Relaxed structures: Li3NbO4

In Li3NbO4, one O atom in 16 (next to 3 Li and 3 Nb) was replaced by N, P or S. All runs used one cell of 32 atoms, in which the atoms and the lattice relaxed.

N substituting for O (next to 3 Li and 3 Nb) in Li3NbO4 (I-43m), 1 in 16, spin-polarized, relaxed in HSE06 (VASP):
{"group": "R3m", "cell": {"a": 11.934, "c": 7.233}, "sites": [["Li", "9b", 0.0086, 0.5043, 0.2315], ["Li", "9b", 0.1867, 0.0934, 0.5758], ["Li", "18c", 0.0102, 0.2622, 0.2628], ["N", "3a", 0, 0, 0.778], ["Nb", "3a", 0, 0, 0.2807], ["Nb", "9b", 0.095, 0.1899, 0.9047], ["O", "9b", 0.01, 0.505, 0.7476], ["O", "9b", 0.0791, 0.1582, 0.4053], ["O", "9b", 0.149, 0.0745, 0.0729], ["O", "18c", 0.0039, 0.246, 0.7585]]}

N substituting for O (next to 3 Li and 3 Nb) in Li3NbO4 (I-43m), 1 in 16, spin-polarized, relaxed in PBEsol (Quantum ESPRESSO):
{"group": "R3m", "cell": {"a": 11.917, "c": 7.228}, "sites": [["Li", "9b", 0.0084, 0.5042, 0.2322], ["Li", "9b", 0.1854, 0.0927, 0.5766], ["Li", "18c", 0.0092, 0.2613, 0.2619], ["N", "3a", 0, 0, 0.7793], ["Nb", "3a", 0, 0, 0.2812], ["Nb", "9b", 0.0944, 0.1889, 0.9037], ["O", "9b", 0.0094, 0.5047, 0.748], ["O", "9b", 0.0797, 0.1594, 0.4068], ["O", "9b", 0.1507, 0.0753, 0.0748], ["O", "18c", 0.0033, 0.2465, 0.7569]]}

N substituting for O (next to 3 Li and 3 Nb) in Li3NbO4 (I-43m), 1 in 16, spin-polarized, relaxed in r2SCAN (VASP):
{"group": "R3m", "cell": {"a": 11.935, "c": 7.229}, "sites": [["Li", "9b", 0.0084, 0.5042, 0.2302], ["Li", "9b", 0.1864, 0.0932, 0.5773], ["Li", "18c", 0.0095, 0.2616, 0.2622], ["N", "3a", 0, 0, 0.7767], ["Nb", "3a", 0, 0, 0.2823], ["Nb", "9b", 0.0951, 0.1901, 0.9041], ["O", "9b", 0.0089, 0.5045, 0.7482], ["O", "9b", 0.0796, 0.1593, 0.4074], ["O", "9b", 0.1505, 0.0753, 0.0743], ["O", "18c", 0.0036, 0.2469, 0.7572]]}

P substituting for O (next to 3 Li and 3 Nb) in Li3NbO4 (I-43m), 1 in 16, spin-polarized, relaxed in HSE06 (VASP):
{"group": "R3m", "cell": {"a": 12.197, "c": 7.348}, "sites": [["Li", "9b", 0.1689, 0.3378, 0.5811], ["Li", "9b", 0.2029, 0.1014, 0.581], ["Li", "18c", 0.0106, 0.2635, 0.2722], ["Nb", "3a", 0, 0, 0.2705], ["Nb", "9b", 0.0984, 0.1967, 0.9082], ["O", "9b", 0.0083, 0.5041, 0.7516], ["O", "9b", 0.0792, 0.1584, 0.3813], ["O", "9b", 0.145, 0.0725, 0.0552], ["O", "18c", 0.0086, 0.2545, 0.7686], ["P", "3a", 0, 0, 0.7095]]}

P substituting for O (next to 3 Li and 3 Nb) in Li3NbO4 (I-43m), 1 in 16, spin-polarized, relaxed in PBEsol (Quantum ESPRESSO):
{"group": "R3m", "cell": {"a": 12.171, "c": 7.291}, "sites": [["Li", "9b", 0.0041, 0.502, 0.2411], ["Li", "9b", 0.2067, 0.1033, 0.5883], ["Li", "18c", 0.0069, 0.2608, 0.2677], ["Nb", "3a", 0, 0, 0.2776], ["Nb", "9b", 0.0968, 0.1937, 0.9081], ["O", "9b", 0.0083, 0.5041, 0.7513], ["O", "9b", 0.0807, 0.1613, 0.3869], ["O", "9b", 0.1455, 0.0727, 0.0617], ["O", "18c", 0.007, 0.2536, 0.7667], ["P", "3a", 0, 0, 0.7034]]}

P substituting for O (next to 3 Li and 3 Nb) in Li3NbO4 (I-43m), 1 in 16, spin-polarized, relaxed in r2SCAN (VASP):
{"group": "R3m", "cell": {"a": 12.185, "c": 7.326}, "sites": [["Li", "9b", 0.003, 0.5015, 0.2414], ["Li", "9b", 0.2039, 0.102, 0.5835], ["Li", "18c", 0.0093, 0.2624, 0.2683], ["Nb", "3a", 0, 0, 0.2758], ["Nb", "9b", 0.0979, 0.1957, 0.9084], ["O", "9b", 0.0077, 0.5038, 0.7525], ["O", "9b", 0.0802, 0.1605, 0.3873], ["O", "9b", 0.1461, 0.0731, 0.0613], ["O", "18c", 0.0076, 0.2543, 0.7669], ["P", "3a", 0, 0, 0.71]]}

S substituting for O (next to 3 Li and 3 Nb) in Li3NbO4 (I-43m), 1 in 16, relaxed in HSE06 (VASP):
{"group": "R3m", "cell": {"a": 12.069, "c": 7.432}, "sites": [["Li", "9b", 0.001, 0.5005, 0.2454], ["Li", "9b", 0.1913, 0.0956, 0.5665], ["Li", "18c", 0.0136, 0.2662, 0.2704], ["Nb", "3a", 0, 0, 0.2708], ["Nb", "9b", 0.0978, 0.1955, 0.9135], ["O", "9b", 0.007, 0.5035, 0.7507], ["O", "9b", 0.0798, 0.1595, 0.3831], ["O", "9b", 0.1468, 0.0734, 0.062], ["O", "18c", 0.0071, 0.2513, 0.7709], ["S", "3a", 0, 0, 0.7175]]}

S substituting for O (next to 3 Li and 3 Nb) in Li3NbO4 (I-43m), 1 in 16, relaxed in PBEsol (Quantum ESPRESSO):
{"group": "R3m", "cell": {"a": 12.06, "c": 7.401}, "sites": [["Li", "9b", 0.0032, 0.5016, 0.242], ["Li", "9b", 0.193, 0.0965, 0.571], ["Li", "18c", 0.0113, 0.264, 0.2685], ["Nb", "3a", 0, 0, 0.274], ["Nb", "9b", 0.0972, 0.1945, 0.9132], ["O", "9b", 0.0064, 0.5032, 0.7512], ["O", "9b", 0.0806, 0.1612, 0.3864], ["O", "9b", 0.1476, 0.0738, 0.0647], ["O", "18c", 0.006, 0.2509, 0.7687], ["S", "3a", 0, 0, 0.7169]]}

S substituting for O (next to 3 Li and 3 Nb) in Li3NbO4 (I-43m), 1 in 16, relaxed in r2SCAN (VASP):
{"group": "R3m", "cell": {"a": 12.068, "c": 7.418}, "sites": [["Li", "9b", 0.0032, 0.5016, 0.2408], ["Li", "9b", 0.1921, 0.096, 0.5695], ["Li", "18c", 0.0128, 0.2655, 0.2687], ["Nb", "3a", 0, 0, 0.2743], ["Nb", "9b", 0.0977, 0.1955, 0.9133], ["O", "9b", 0.006, 0.503, 0.7515], ["O", "9b", 0.0806, 0.1611, 0.3868], ["O", "9b", 0.148, 0.074, 0.0651], ["O", "18c", 0.0062, 0.2513, 0.7691], ["S", "3a", 0, 0, 0.7182]]}
